Monoclinic Y2Ag2TeS3 from first principles

This crystal was built from YAgS2 (P-421m) by replacing 25% of the S by Te in an ordered pattern.

Method
The geometry is from r2SCAN (VASP, 450 eV cutoff) under symmetry constraints. Single-point runs followed with the hybrid HSE06 (VASP). Values from PBEsol (GPAW) follow a separate relaxation.

Computing times, on virtual CPUs of a shared Intel Xeon server
Method | k-points | One run
r2SCAN (VASP) | 4×4×7 | not given
PBEsol (GPAW) | 4×4×7 | 2 min on 2 CPUs
rSCAN (VASP) | 4×4×7 | not given
HSE06 (VASP) | 3×3×4 | not given
One run is the wall time to compute the 8-atom cell from scratch, at fixed geometry with those k-points, plus any analysis of its bands, orbitals and charges, which differs between methods.

Spin-orbit coupling is left out of the properties listed below, though the crystal holds Te. The formation energy's elemental references include the S8 molecule.

Structure
The crystal is monoclinic (Cm). Its primitive cell in fractional coordinates:
a, b, c = 6.725, 6.725, 4.205 Å; α, β, γ = 88.58°, 91.42°, 94.24°
Te 0.2949 0.2051 0.6911
S 0.1988 0.6975 0.2542
S 0.7025 0.7975 0.7429
S 0.8025 0.3012 0.2542
Y 0.5206 0.9794 0.2191
Y 0.9835 0.5165 0.7597
Ag 0.9987 0.0015 0.0394
Ag 0.4985 0.5013 0.0394

Stability
At 0 K, PBEsol finds no imaginary vibration at the zone centre. Its r2SCAN energy of mixing from YAgS2 and YAgTe2 in the P-421m structure is +25 meV/atom.

Properties
Property | r2SCAN | HSE06 | PBEsol
Band gap (eV) | 1.09 | 1.58 | 0.71
Formation energy (eV/atom) | −1.436 | n/a | −1.252
Volume per atom (Å³) | 23.69 | n/a | 22.58
Bulk modulus (GPa) | 65 | n/a | 66
Harmonic-mean electron mass (m_e) | 0.387 | n/a | 0.371
Harmonic-mean hole mass (m_e) | 0.52 | n/a | 0.45

In r2SCAN the gap is direct; the valence edge is mainly S p, Ag d and Te p; the conduction edge is mainly Y d and Ag s.